Relaxed structures: TaSe2

The amount of Pt in TaSe2 was varied, by putting it in place of one Ta atom (site 3 of 3) in cells of 48 and 12 atoms. In each cell the atoms and the lattice relaxed.

TaSe2 (P-6m2), relaxed in optPBE-vdW (VASP):
{"group": "P-6m2", "cell": {"a": 3.489, "c": 26.477}, "sites": [["Se", "2g", 0, 0, 0.4363], ["Se", "2h", "1/3", "2/3", 0.0637], ["Se", "2i", "2/3", "1/3", 0.1854], ["Se", "2i", "2/3", "1/3", 0.3128], ["Ta", "1a", 0, 0, 0], ["Ta", "1d", "1/3", "2/3", 0.5], ["Ta", "2g", 0, 0, 0.249]]}

TaSe2 (P-6m2), relaxed in optB88-vdW (CP2K):
{"group": "P-6m2", "cell": {"a": 3.483, "c": 26.167}, "sites": [["Se", "2g", 0, 0, 0.4357], ["Se", "2h", "1/3", "2/3", 0.0643], ["Se", "2i", "2/3", "1/3", 0.1851], ["Se", "2i", "2/3", "1/3", 0.3136], ["Ta", "1a", 0, 0, 0], ["Ta", "1d", "1/3", "2/3", 0.5], ["Ta", "2g", 0, 0, 0.2492]]}

Pt substituting for Ta (site 3 of 3) in TaSe2 (P-6m2), 6.25% Pt, relaxed in r2SCAN+D3(BJ) (our DFT code):
{"group": "P3m1", "cell": {"a": 6.884, "c": 25.69}, "sites": [["Pt", "1c", "2/3", "1/3", 0.2497], ["Se", "1a", 0, 0, 0.1865], ["Se", "1a", 0, 0, 0.313], ["Se", "1a", 0, 0, 0.6868], ["Se", "1a", 0, 0, 0.8147], ["Se", "1b", "1/3", "2/3", 0.062], ["Se", "1b", "1/3", "2/3", 0.9376], ["Se", "1c", "2/3", "1/3", 0.4375], ["Se", "1c", "2/3", "1/3", 0.5622], ["Se", "3d", 0.0034, 0.5017, 0.1845], ["Se", "3d", 0.0038, 0.5019, 0.3155], ["Se", "3d", 0.1677, 0.3355, 0.5653], ["Se", "3d", 0.1684, 0.3369, 0.4346], ["Se", "3d", 0.3358, 0.1679, 0.934], ["Se", "3d", 0.3364, 0.1682, 0.0647], ["Se", "3d", 0.5003, 0.0005, 0.8157], ["Se", "3d", 0.5005, 0.001, 0.6859], ["Ta", "1b", "1/3", "2/3", 0.5002], ["Ta", "1c", "2/3", "1/3", 0.7509], ["Ta", "1c", "2/3", "1/3", 0.999], ["Ta", "3d", 0.1591, 0.3182, 0.9995], ["Ta", "3d", 0.1686, 0.3372, 0.7509], ["Ta", "3d", 0.1731, 0.3462, 0.2498], ["Ta", "3d", 0.3195, 0.1597, 0.4998]]}

Pt substituting for Ta (site 3 of 3) in TaSe2 (P-6m2), 6.25% Pt, relaxed in rVV10 (our DFT code):
{"group": "P3m1", "cell": {"a": 6.985, "c": 25.869}, "sites": [["Pt", "1c", "2/3", "1/3", 0.2495], ["Se", "1a", 0, 0, 0.1855], ["Se", "1a", 0, 0, 0.3138], ["Se", "1a", 0, 0, 0.6851], ["Se", "1a", 0, 0, 0.816], ["Se", "1b", "1/3", "2/3", 0.0631], ["Se", "1b", "1/3", "2/3", 0.9371], ["Se", "1c", "2/3", "1/3", 0.435], ["Se", "1c", "2/3", "1/3", 0.5644], ["Se", "3d", 0.0003, 0.5001, 0.8161], ["Se", "3d", 0.0055, 0.5028, 0.1835], ["Se", "3d", 0.006, 0.503, 0.3163], ["Se", "3d", 0.1668, 0.3337, 0.5656], ["Se", "3d", 0.1676, 0.3352, 0.4342], ["Se", "3d", 0.3355, 0.1677, 0.9335], ["Se", "3d", 0.3361, 0.1681, 0.0657], ["Se", "3d", 0.5001, 0.0001, 0.6851], ["Ta", "1b", "1/3", "2/3", 0.5002], ["Ta", "1c", "2/3", "1/3", 0.7509], ["Ta", "1c", "2/3", "1/3", 0.9992], ["Ta", "3d", 0.1596, 0.3192, 0.9998], ["Ta", "3d", 0.1667, 0.3333, 0.7508], ["Ta", "3d", 0.1725, 0.3449, 0.2496], ["Ta", "3d", 0.3287, 0.1644, 0.4998]]}

Pt substituting for Ta (site 3 of 3) in TaSe2 (P-6m2), 6.25% Pt, relaxed in optPBE-vdW (VASP):
{"group": "P3m1", "cell": {"a": 6.967, "c": 26.494}, "sites": [["Pt", "1c", "2/3", "1/3", 0.2498], ["Se", "1a", 0, 0, 0.1874], ["Se", "1a", 0, 0, 0.3123], ["Se", "1a", 0, 0, 0.6888], ["Se", "1a", 0, 0, 0.8127], ["Se", "1b", "1/3", "2/3", 0.0609], ["Se", "1b", "1/3", "2/3", 0.9377], ["Se", "1c", "2/3", "1/3", 0.4382], ["Se", "1c", "2/3", "1/3", 0.5619], ["Se", "3d", 0.0057, 0.5028, 0.1854], ["Se", "3d", 0.0063, 0.5031, 0.3146], ["Se", "3d", 0.1675, 0.3349, 0.5645], ["Se", "3d", 0.1679, 0.3359, 0.4359], ["Se", "3d", 0.3352, 0.1676, 0.9347], ["Se", "3d", 0.3357, 0.1678, 0.0634], ["Se", "3d", 0.5008, 0.0017, 0.8151], ["Se", "3d", 0.501, 0.002, 0.6866], ["Ta", "1b", "1/3", "2/3", 0.5003], ["Ta", "1c", "2/3", "1/3", 0.751], ["Ta", "1c", "2/3", "1/3", 0.9988], ["Ta", "3d", 0.1603, 0.3207, 0.9991], ["Ta", "3d", 0.1717, 0.3434, 0.7509], ["Ta", "3d", 0.1724, 0.3449, 0.2498], ["Ta", "3d", 0.3222, 0.1611, 0.5001]]}

Pt substituting for Ta (site 3 of 3) in TaSe2 (P-6m2), 6.25% Pt, relaxed in HSE06+D3(BJ) (our DFT code):
{"group": "P3m1", "cell": {"a": 6.779, "c": 24.472}, "sites": [["Pt", "1c", "2/3", "1/3", 0.2487], ["Se", "1a", 0, 0, 0.1828], ["Se", "1a", 0, 0, 0.3155], ["Se", "1a", 0, 0, 0.6861], ["Se", "1a", 0, 0, 0.8158], ["Se", "1b", "1/3", "2/3", 0.0659], ["Se", "1b", "1/3", "2/3", 0.9362], ["Se", "1c", "2/3", "1/3", 0.4344], ["Se", "1c", "2/3", "1/3", 0.5644], ["Se", "3d", 0.0025, 0.5012, 0.1806], ["Se", "3d", 0.1676, 0.3352, 0.5684], ["Se", "3d", 0.1694, 0.3388, 0.4309], ["Se", "3d", 0.3358, 0.1679, 0.9311], ["Se", "3d", 0.3375, 0.1687, 0.0683], ["Se", "3d", 0.5, 0, 0.318], ["Se", "3d", 0.5015, 0.003, 0.82], ["Se", "3d", 0.5021, 0.0041, 0.6824], ["Ta", "1b", "1/3", "2/3", 0.5003], ["Ta", "1c", "2/3", "1/3", 0.7518], ["Ta", "1c", "2/3", "1/3", 0.999], ["Ta", "3d", 0.1582, 0.3164, 0.0002], ["Ta", "3d", 0.1728, 0.3456, 0.2492], ["Ta", "3d", 0.1743, 0.3487, 0.7513], ["Ta", "3d", 0.3183, 0.1591, 0.4993]]}

Pt substituting for Ta (site 3 of 3) in TaSe2 (P-6m2), 6.25% Pt, relaxed in optB88-vdW (CP2K):
{"group": "P3m1", "cell": {"a": 6.955, "c": 26.191}, "sites": [["Pt", "1c", "2/3", "1/3", 0.2496], ["Se", "1a", 0, 0, 0.1867], ["Se", "1a", 0, 0, 0.3127], ["Se", "1a", 0, 0, 0.6879], ["Se", "1a", 0, 0, 0.8136], ["Se", "1b", "1/3", "2/3", 0.0618], ["Se", "1b", "1/3", "2/3", 0.9371], ["Se", "1c", "2/3", "1/3", 0.4373], ["Se", "1c", "2/3", "1/3", 0.5628], ["Se", "3d", 0.0063, 0.5031, 0.1846], ["Se", "3d", 0.0068, 0.5034, 0.3152], ["Se", "3d", 0.1673, 0.3346, 0.5649], ["Se", "3d", 0.1678, 0.3355, 0.4355], ["Se", "3d", 0.335, 0.1675, 0.9344], ["Se", "3d", 0.3353, 0.1677, 0.064], ["Se", "3d", 0.5006, 0.0012, 0.8155], ["Se", "3d", 0.5008, 0.0016, 0.6861], ["Ta", "1b", "1/3", "2/3", 0.5003], ["Ta", "1c", "2/3", "1/3", 0.751], ["Ta", "1c", "2/3", "1/3", 0.999], ["Ta", "3d", 0.1609, 0.3218, 0.9993], ["Ta", "3d", 0.1707, 0.3415, 0.7509], ["Ta", "3d", 0.1723, 0.3446, 0.2497], ["Ta", "3d", 0.3244, 0.1622, 0.5001]]}

Pt substituting for Ta (site 3 of 3) in TaSe2 (P-6m2), 25% Pt, relaxed in r2SCAN+D3(BJ) (our DFT code):
12
Lattice="3.4821 0 0 -1.741 3.0156 0 0 0 24.6278" pbc="T T T"
Ta 0 0 0.211
Se 0 2.01 1.855
Se 1.741 1.005 4.537
Pt 0 0 5.987
Se 1.741 1.005 7.585
Se 0 0 10.506
Ta 0 2.01 12.151
Se 0 0 13.799
Se 1.741 1.005 16.891
Ta 0 0 18.541
Se 1.741 1.005 20.186
Se 0 2.01 23.204

Pt substituting for Ta (site 3 of 3) in TaSe2 (P-6m2), 25% Pt, relaxed in rVV10 (our DFT code):
12
Lattice="3.538 0 0 -1.769 3.064 0 0 0 24.8614" pbc="T T T"
Ta 0 0 0.176
Se 0 2.043 1.85
Se 1.769 1.021 4.564
Pt 0 0 6.066
Se 1.769 1.021 7.712
Se 0 0 10.617
Ta 0 2.043 12.291
Se 0 0 13.97
Se 1.769 1.021 17.029
Ta 0 0 18.709
Se 1.769 1.021 20.384
Se 0 2.043 23.371

Pt substituting for Ta (site 3 of 3) in TaSe2 (P-6m2), 25% Pt, relaxed in LDA (GPAW):
12
Lattice="3.4328 0 0 -1.7164 2.9729 0 0 0 23.6265" pbc="T T T"
Ta 0 0 0.195
Se 0 1.982 1.836
Se 1.716 0.991 4.292
Pt 0 0 5.756
Se 1.716 0.991 7.352
Se 0 0 10.005
Ta 0 1.982 11.645
Se 0 0 13.288
Se 1.716 0.991 16.151
Ta 0 0 17.799
Se 1.716 0.991 19.436
Se 0 1.982 22.192

Pt substituting for Ta (site 3 of 3) in TaSe2 (P-6m2), 25% Pt, relaxed in optPBE-vdW (VASP):
12
Lattice="3.5182 0 0 -1.7591 3.0468 0 0 0 25.664" pbc="T T T"
Ta 0 0 0.169
Se 0 2.031 1.838
Se 1.759 1.016 4.787
Pt 0 0 6.316
Se 1.759 1.016 7.936
Se 0 0 11.02
Ta 0 2.031 12.692
Se 0 0 14.371
Se 1.759 1.016 17.611
Ta 0 0 19.292
Se 1.759 1.016 20.965
Se 0 2.031 24.157

Pt substituting for Ta (site 3 of 3) in TaSe2 (P-6m2), 25% Pt, relaxed in HSE06+D3(BJ) (our DFT code):
12
Lattice="3.4298 0 0 -1.7149 2.9703 0 0 0 23.5188" pbc="T T T"
Ta 0 0 0.19
Se 0 1.98 1.836
Se 1.715 0.99 4.281
Pt 0 0 5.739
Se 1.715 0.99 7.308
Se 0 0 9.956
Ta 0 1.98 11.603
Se 0 0 13.251
Se 1.715 0.99 16.057
Ta 0 0 17.707
Se 1.715 0.99 19.351
Se 0 1.98 22.075

Pt substituting for Ta (site 3 of 3) in TaSe2 (P-6m2), 25% Pt, relaxed in optB88-vdW (CP2K):
12
Lattice="3.5133 0 0 -1.7567 3.0426 0 0 0 25.4676" pbc="T T T"
Ta 0 0 0.131
Se 0 2.028 1.797
Se 1.757 1.014 4.74
Pt 0 0 6.286
Se 1.757 1.014 7.911
Se 0 0 10.95
Ta 0 2.028 12.617
Se 0 0 14.29
Se 1.757 1.014 17.468
Ta 0 0 19.143
Se 1.757 1.014 20.81
Se 0 2.028 23.93
